Relaxed structures: FeNi2

In FeNi2, one Fe atom in 9 was replaced by Cr or Mn. All runs used one cell of 27 atoms, in which the atoms and the lattice relaxed.

Cr substituting for Fe in FeNi2 (I4/mmm), 1 in 9, spin-polarized, relaxed in PBEsol (doubtful):
{"group": "I4/mmm", "cell": {"a": 7.384, "c": 10.498}, "sites": [["Cr", "2a", 0, 0, 0], ["Fe", "8h", 0.167, 0.167, 0.5], ["Fe", "8i", 0, 0.3305, 0], ["Ni", "4e", 0, 0, 0.3342], ["Ni", "16m", 0.1667, 0.1667, 0.1668], ["Ni", "16n", 0, 0.334, 0.3344]]}

Mn substituting for Fe in FeNi2 (I4/mmm), 1 in 9, spin-polarized, relaxed in PBEsol:
{"group": "I4/mmm", "cell": {"a": 7.43, "c": 10.44}, "sites": [["Fe", "8h", 0.1662, 0.1662, 0.5], ["Fe", "8i", 0, 0.3383, 0], ["Mn", "2a", 0, 0, 0], ["Ni", "4e", 0, 0, 0.3327], ["Ni", "16m", 0.1672, 0.1672, 0.1659], ["Ni", "16n", 0, 0.3328, 0.3329]]}
